Relaxed structures: CaMg2Hf9N3

In CaMg2Hf9N3, every N atom was replaced by C, O or P. Each began in the structure of CaMg2Hf9N3, and the atoms and the lattice relaxed within its symmetry.

CaMg2Hf9C3 (P-3m1), relaxed in PBEsol (VASP):
{"group": "P-3m1", "cell": {"a": 6.417, "c": 7.842}, "sites": [["C", "1b", 0, 0, 0.5], ["C", "2d", "1/3", "2/3", 0.1683], ["Ca", "1a", 0, 0, 0], ["Hf", "3e", 0, 0.5, 0], ["Hf", "6i", 0.1697, 0.3393, 0.3393], ["Mg", "2d", "1/3", "2/3", 0.6697]]}

CaMg2Hf9O3 (P-3m1), relaxed in PBEsol (VASP):
{"group": "P-3m1", "cell": {"a": 6.301, "c": 7.736}, "sites": [["Ca", "1a", 0, 0, 0], ["Hf", "3e", 0, 0.5, 0], ["Hf", "6i", 0.1679, 0.3358, 0.3373], ["Mg", "2d", "1/3", "2/3", 0.6685], ["O", "1b", 0, 0, 0.5], ["O", "2d", "1/3", "2/3", 0.1697]]}

CaMg2Hf9P3 (P-3m1), unstable to distortion according to a learned potential, relaxed in PBEsol (VASP):
{"group": "P-3m1", "cell": {"a": 6.85, "c": 8.356}, "sites": [["Ca", "1a", 0, 0, 0], ["Hf", "3e", 0, 0.5, 0], ["Hf", "6i", 0.1739, 0.3478, 0.3471], ["Mg", "2d", "1/3", "2/3", 0.6768], ["P", "1b", 0, 0, 0.5], ["P", "2d", "1/3", "2/3", 0.1657]]}
